Relaxed structures: Hf3TiN4

In Hf3TiN4, one Ti atom in 4 was replaced by V, Zr or Nb. All runs used one cell of 32 atoms, in which the atoms and the lattice relaxed.

V substituting for Ti in Hf3TiN4 (Pm-3m), 1 in 4, relaxed in PBEsol (VASP):
{"group": "Im-3m", "cell": {"a": 8.861}, "sites": [["Hf", "24h", 0, 0.2494, 0.2494], ["N", "8c", 0.25, 0.25, 0.25], ["N", "12d", 0, 0.25, 0.5], ["N", "12e", 0, 0, 0.2511], ["Ti", "6b", 0, 0, 0.5], ["V", "2a", 0, 0, 0]]}
